Crystal record: CuNiSn (P4/nmm)

The starting structure is a calculated one from the Alexandria database (agm002296888).

Structure relaxed by r2SCAN in our DFT code. Relaxed separately: PBEsol (our DFT code).

Computing times, on virtual CPUs of a shared AMD EPYC server
Method | k-points | One run
r2SCAN (our DFT code) | 10×10×7 | 45 s on 1 CPU
PBEsol (our DFT code) | 10×10×7 | 42 s on 1 CPU
MS-B86bl (VASP) | 10×10×7 | not given
SCAN (VASP) | 10×10×7 | not given
HSE06 (our DFT code) | 8×8×6 | 69 s on 6 CPUs
One run is the wall time to compute the 6-atom cell from scratch, at fixed geometry with those k-points, plus any analysis of its bands, orbitals and charges, which differs between methods.

The properties listed below are for a state with no moment on Ni. The plasma energy is the unscreened one, from the bands' slopes on the Fermi surface, which was sampled on a fine grid of its own, and not on the k-mesh. It is not the plasmon's energy, which is shifted by transitions between bands. Among metals that have been measured, Drude fits to optical data mostly come within 10% of such values for simple and noble metals. They are up to about 40% lower for transition metals and their compounds, and lower still for strongly correlated ones. The mean over directions is a root mean square. The resistivity is only the part that phonons cause in a perfect, ordered crystal, by the Boltzmann equation with harmonic phonons and no thermal expansion. In tests, half of 74 compounds measured 1.1 to 2 times r2SCAN's value, or 1.2 to 2.1 times PBEsol's, in part from their defects. A quarter measured more, carbides often several times as much, and a few about a third less than was computed. The mean over directions is the inverse of the mean conductivity, and is near a polycrystal's value.

The crystal is tetragonal (P4/nmm). Its primitive cell in fractional coordinates:
a, b, c = 3.849, 3.849, 6.074 Å; α, β, γ = 90°, 90°, 90°
Ni 0 0 0
Ni 0.5 0.5 0
Cu 0.5 0 0.267
Cu 0 0.5 0.733
Sn 0.5 0 0.7024
Sn 0 0.5 0.2976

Method | Formation energy (eV/atom) | Volume per atom (Å³) | Resistivity from phonons at 300 K (mean over directions), in μΩ cm | Drude plasma energy (mean over directions), in eV
r2SCAN | −0.041 | 15.00 | 8.9 | 6.43
PBEsol | −0.119 | 14.75 | 8.2 | 6.41

It has no band gap in r2SCAN. It has none in HSE06 either.

At 0 K, r2SCAN finds no imaginary vibration in a supercell of 192 atoms.